Co2Ag3Cu (P3m1)

The starting structure is that of Co (P6_3/mmc), with 1/2 of the Co replaced by Ag and 1/6 of the Co replaced by Cu in one ordered arrangement.

How was it computed?
Structure relaxed by PBEsol in a DFT program. Also run on that structure: the hybrid HSE06. Relaxed separately: the machine-learned potential SevenNet-0 and r2SCAN.

Computing times, on virtual CPUs of a shared AMD EPYC server
Method | k-points | One run
PBEsol | 16×16×3 | 1.8 min on 1 CPU
r2SCAN | 16×16×3 | 57 s on 2 CPUs
HSE06 | 15×15×3 | 83 s on 16 CPUs
HSE12s | 15×15×3 | 4.1 min on 16 CPUs
SevenNet-0 | n/a | under 1 s on 1 CPU
PBEsol+DMFT (w2dynamics) | 14×14×2 | not given
One run is the wall time to compute the 6-atom cell from scratch, at fixed geometry with those k-points, plus any analysis of its bands, orbitals and charges, which differs between methods. DMFT's k-points and times are for primitive cells, which can have fewer atoms, and one run covers its bands and all the iterations of its loop.

HSE06 tends to make a metal's bands too wide and its moments too large, so a GGA is often nearer to measurement. The density of states is a broadened average over interpolated bands, and can be 20% or more from the value at the Fermi level itself. Bulk Co2Ag3Cu was computed with parallel spins. At its relaxed geometry under PBEsol, the lower of two antiparallel starts ends within 15 meV per magnetic atom, so the true order is left open.

Where are the atoms?
Trigonal, P3m1 (No. 156), with a = 2.689 Å, c = 13.330 Å
Co 1a (0, 0, 0.0909), 1a (0, 0, 0.7565)
Cu 1b (1/3, 2/3, 0.2358)
Ag 1a (0, 0, 0.4034), 1b (1/3, 2/3, 0.5900), 1b (1/3, 2/3, 0.9233)

What is known of its stability?
At 0 K, PBEsol finds no imaginary vibration at the zone centre. In PBEsol it is unstable against its elements.

What does the calculation predict?
Property | PBEsol | HSE06 | SevenNet-0 | r2SCAN
Formation energy (eV/atom) | 0.332 | n/a | 0.300 | 0.304
Spin moment per atom (μB) | 0.57 | 0.66 | n/a | 0.63
Volume per atom (Å³) | 13.91 | n/a | 14.75 | 14.44
Bulk modulus (GPa) | 150 | n/a | 119 | 132
Density of states at E_F (states/eV per atom) | 0.84 | 0.38 | n/a | 0.43
Shear modulus (GPa) | 50 | n/a | 34 | 43
Debye temperature from elasticity (K) | 309 | n/a | 259 | 291
Highest phonon at Γ (cm⁻¹) | 249 | n/a | 239 | 237

It has no band gap in PBEsol, and the states at the Fermi level are mainly Co d. It has none in HSE06 or HSE12s either. Dynamical mean-field theory (PBEsol+DMFT in w2dynamics; U = 7.3 eV and J = 0.88 eV on Co d) describes the paramagnet at 600 K. Such results depend on U and J. The paramagnet is a metal whose quasiparticles are damped, so its mass enhancement is rough. It has a mass enhancement of 5.1 and unscreened d moments of up to 1.5 μB.